Relaxed structures: HfTi3Si2Ge2

In HfTi3Si2Ge2, every Hf atom was replaced by V or Zr. Each began in the structure of HfTi3Si2Ge2, and the atoms and the lattice relaxed within its symmetry.

HfTi3Si2Ge2 (Pm), relaxed in PBE (SIESTA):
{"group": "Pm", "cell": {"a": 5.141, "b": 3.75, "c": 6.766, "beta": 90.64}, "sites": [["Ge", "1a", 0.369, 0, 0.6975], ["Ge", "1b", 0.0336, 0.5, 0.7888], ["Hf", "1a", 0.0716, 0, 0.0815], ["Si", "1a", 0.5577, 0, 0.2114], ["Si", "1b", 0.8364, 0.5, 0.3013], ["Ti", "1a", 0.8374, 0, 0.5613], ["Ti", "1b", 0.3246, 0.5, 0.418], ["Ti", "1b", 0.5638, 0.5, 0.9402]]}

VTi3Si2Ge2 (Pm), relaxed in PBEsol (Quantum ESPRESSO):
{"group": "Pm", "cell": {"a": 4.957, "b": 3.649, "c": 6.472, "beta": 90.57}, "sites": [["Ge", "1a", 0.3605, 0, 0.2999], ["Ge", "1b", 0.0352, 0.5, 0.192], ["Si", "1a", 0.5554, 0, 0.7948], ["Si", "1b", 0.8459, 0.5, 0.7139], ["Ti", "1a", 0.8384, 0, 0.4393], ["Ti", "1b", 0.3266, 0.5, 0.5841], ["Ti", "1b", 0.5565, 0.5, 0.0628], ["V", "1a", 0.0756, 0, 0.9131]]}

VTi3Si2Ge2 (Pm), relaxed in PBE (SIESTA):
{"group": "Pm", "cell": {"a": 5.023, "b": 3.692, "c": 6.602, "beta": 90.53}, "sites": [["Ge", "1a", 0.3628, 0, 0.3018], ["Ge", "1b", 0.0333, 0.5, 0.1904], ["Si", "1a", 0.557, 0, 0.7946], ["Si", "1b", 0.8444, 0.5, 0.714], ["Ti", "1a", 0.8398, 0, 0.4422], ["Ti", "1b", 0.3245, 0.5, 0.5867], ["Ti", "1b", 0.5545, 0.5, 0.0606], ["V", "1a", 0.0776, 0, 0.9098]]}

ZrTi3Si2Ge2 (Pm), relaxed in r2SCAN (VASP):
{"group": "Pm", "cell": {"a": 5.13, "b": 3.725, "c": 6.751, "beta": 90.68}, "sites": [["Ge", "1a", 0.3669, 0, 0.6982], ["Ge", "1b", 0.0363, 0.5, 0.7858], ["Si", "1a", 0.5592, 0, 0.2127], ["Si", "1b", 0.8341, 0.5, 0.3024], ["Ti", "1a", 0.8349, 0, 0.5627], ["Ti", "1b", 0.3251, 0.5, 0.4202], ["Ti", "1b", 0.566, 0.5, 0.9385], ["Zr", "1a", 0.0715, 0, 0.0795]]}

ZrTi3Si2Ge2 (Pm), relaxed in PBEsol (Quantum ESPRESSO):
{"group": "Pm", "cell": {"a": 5.095, "b": 3.708, "c": 6.68, "beta": 90.68}, "sites": [["Ge", "1a", 0.3672, 0, 0.6985], ["Ge", "1b", 0.036, 0.5, 0.7854], ["Si", "1a", 0.5574, 0, 0.2126], ["Si", "1b", 0.8362, 0.5, 0.3028], ["Ti", "1a", 0.8351, 0, 0.5634], ["Ti", "1b", 0.3259, 0.5, 0.4207], ["Ti", "1b", 0.5658, 0.5, 0.9377], ["Zr", "1a", 0.0704, 0, 0.0787]]}

ZrTi3Si2Ge2 (Pm), relaxed in PBE (SIESTA):
{"group": "Pm", "cell": {"a": 5.159, "b": 3.755, "c": 6.795, "beta": 90.74}, "sites": [["Ge", "1a", 0.3691, 0, 0.6978], ["Ge", "1b", 0.0338, 0.5, 0.787], ["Si", "1a", 0.5576, 0, 0.2124], ["Si", "1b", 0.8359, 0.5, 0.302], ["Ti", "1a", 0.837, 0, 0.5613], ["Ti", "1b", 0.3252, 0.5, 0.4193], ["Ti", "1b", 0.5644, 0.5, 0.9399], ["Zr", "1a", 0.071, 0, 0.0803]]}

VTi3Si2Ge2 (Pm), held on the lattice of HfTi3Si2Ge2, relaxed in r2SCAN (VASP):
{"group": "Pm", "cell": {"a": 5.106, "b": 3.716, "c": 6.715, "beta": 90.56}, "sites": [["Ge", "1a", 0.3593, 0, 0.6974], ["Ge", "1b", 0.0374, 0.5, 0.8111], ["Si", "1a", 0.5579, 0, 0.2039], ["Si", "1b", 0.8432, 0.5, 0.287], ["Ti", "1a", 0.8356, 0, 0.5597], ["Ti", "1b", 0.3265, 0.5, 0.4113], ["Ti", "1b", 0.5594, 0.5, 0.9382], ["V", "1a", 0.0748, 0, 0.0914]]}

VTi3Si2Ge2 (Pm), held on the lattice of HfTi3Si2Ge2, relaxed in PBEsol (Quantum ESPRESSO):
{"group": "Pm", "cell": {"a": 5.079, "b": 3.702, "c": 6.655, "beta": 90.6}, "sites": [["Ge", "1a", 0.3606, 0, 0.6979], ["Ge", "1b", 0.0366, 0.5, 0.8105], ["Si", "1a", 0.5544, 0, 0.2042], ["Si", "1b", 0.8455, 0.5, 0.2869], ["Ti", "1a", 0.8366, 0, 0.5602], ["Ti", "1b", 0.3275, 0.5, 0.4135], ["Ti", "1b", 0.5591, 0.5, 0.9373], ["V", "1a", 0.0737, 0, 0.0896]]}

VTi3Si2Ge2 (Pm), held on the lattice of HfTi3Si2Ge2, relaxed in PBE (SIESTA):
{"group": "Pm", "cell": {"a": 5.141, "b": 3.749, "c": 6.767, "beta": 90.64}, "sites": [["Ge", "1a", 0.363, 0, 0.6954], ["Ge", "1b", 0.035, 0.5, 0.8123], ["Si", "1a", 0.5562, 0, 0.2042], ["Si", "1b", 0.8437, 0.5, 0.2871], ["Ti", "1a", 0.8384, 0, 0.5573], ["Ti", "1b", 0.3255, 0.5, 0.4104], ["Ti", "1b", 0.557, 0.5, 0.9394], ["V", "1a", 0.0752, 0, 0.0937]]}
